Crystal record: Sr2Mg2ZnAu3Ga4 (Cm)

Sr2Mg2ZnAu3Ga4 was derived from SrMgAg2Ga2 (P-3m1) by replacing Ag by Zn, then replacing 75% of the Zn by Au in an ordered pattern.

Method
VASP relaxed the cell in r2SCAN, with PBE PAW potentials (Mg, Zn, Ga_d, Sr_sv, Au), a 450 eV cutoff, Gaussian smearing of 0.1 eV. A copy was also relaxed with the machine-learned potential MACE-MPA-0.

Computing times, on virtual CPUs of a shared Intel Xeon server
Method | k-points | One run
r2SCAN (VASP) | 7×7×7 | not given
r2SCAN (GPAW) | 7×7×7 | 21 min on 8 CPUs
MACE-MPA-0 | n/a | under 1 s on 1 CPU
One run is the wall time to compute the 12-atom cell from scratch, at fixed geometry with those k-points, plus any analysis of its bands, orbitals and charges, which differs between methods.

The density of states is a broadened average over interpolated bands, and can be 20% or more from the value at the Fermi level itself.

Structure
The crystal is monoclinic (Cm). Its primitive cell in extended XYZ format, in Å:
12
Lattice="-4.4352 0 0 0 7.6917 0.0032 2.2176 -3.8489 -7.458" pbc="T T T"
Mg -2.218 3.876 -3.731
Mg 0 -0.034 -3.768
Ga -2.218 6.45 -2.254
Ga 0 2.529 -2.224
Ga 0 -2.576 -5.282
Ga -2.218 1.285 -5.184
Sr -2.218 3.798 -7.444
Sr -2.218 3.888 0
Au -2.218 -1.285 -5.156
Au 0 2.557 -5.063
Au 0 5.124 -2.353
Zn -2.218 1.291 -2.267

Properties
Formation energy (eV/atom): r2SCAN gives −0.577, MACE-MPA-0 gives −0.530
Volume per atom (Å³): r2SCAN gives 21.20, MACE-MPA-0 gives 21.68
Bulk modulus (GPa): MACE-MPA-0 gives 57
Density of states within 0.4 eV of E_F (states/eV per atom): r2SCAN gives 0.33

It has no band gap in r2SCAN.

Stability
At 0 K, MACE-MPA-0 finds no imaginary vibration in a supercell of 24 atoms.